Orthorhombic HfTi2Ru3Fe3Ge3 from first principles

HfTi2Ru3Fe3Ge3 was derived from TiRuFeGe (F-43m) by replacing 33.3% of the Ti by Hf in an ordered pattern.

How was it computed?
Our DFT code relaxed the cell in r2SCAN, with our DFT code's soft PAW datasets, plane waves to 500 eV, Gaussian smearing of 0.1 eV. A copy was also relaxed with the hybrid HSE06 (our DFT code) and PBEsol (our DFT code).

Computing times, on virtual CPUs of a shared AMD EPYC server
Method | k-points | One run
r2SCAN (our DFT code) | 7×7×7 | 3.4 min on 1 CPU
PBEsol (our DFT code) | 7×7×7 | 2 min on 1 CPU
r2SCAN+rVV10 (our DFT code) | 7×7×7 | 2.1 min on 4 CPUs
HSE06 (our DFT code) | 4×4×4 | 2 min on 2 CPUs
SCAN0 (VASP) | 4×4×4 | not given
One run is the wall time to compute the 12-atom cell from scratch, at fixed geometry with those k-points, plus any analysis of its bands, orbitals and charges, which differs between methods. Semilocal runs correct the energies, forces and stresses of HSE06 (our DFT code) for a coarse k-mesh, and a single run's time leaves them out.

The properties listed below are for a state with no moment on Fe. The HSE06 k-mesh is coarse, which can put its gap about 0.05 eV off.

Where are the atoms?
The crystal is orthorhombic (Imm2). Its primitive cell in POSCAR format:
HfTi2Ru3Fe3Ge3
1.0
2.9846 -2.1104 -2.1104
0 4.2258 -4.2258
2.9848 2.1081 6.3339
Hf Ti Fe Ge Ru
1 2 3 3 3
Direct
0 0 0
0.3325 0.3325 0.665
0.6675 0.6675 0.335
0.5 0.742 0
0.8308 0.0846 0.6616
0.1692 0.4231 0.3384
0 0.5018 0
0.3329 0.8318 0.6658
0.6671 0.166 0.3342
0.5 0.2596 0
0.8304 0.576 0.6608
0.1696 0.9151 0.3392

What does the calculation predict?
Property | r2SCAN | HSE06 | PBEsol
Band gap (eV) | 0.36 | 1.38 | 0.05
Formation energy (eV/atom) | −0.451 | −0.469 | −0.571
Volume per atom (Å³) | 13.31 | 13.23 | 13.13
Bulk modulus (GPa) | n/a | n/a | 234

In r2SCAN the conduction edge is mainly Fe d and Ru d. SCAN0 typically makes a semiconductor's gap 0.7 eV too wide. The hybrid SCAN0 in the program VASP disagrees on the band gap, giving 2.48 eV. VdW-DF2 in the program VASP disagrees on the volume per atom, giving 14.55 Å³.

What is known of its stability?
At 0 K, r2SCAN finds no imaginary vibration at the zone centre. Its r2SCAN energy of mixing from TiRuFeGe and HfRuFeGe in the F-43m structure is +7 meV/atom.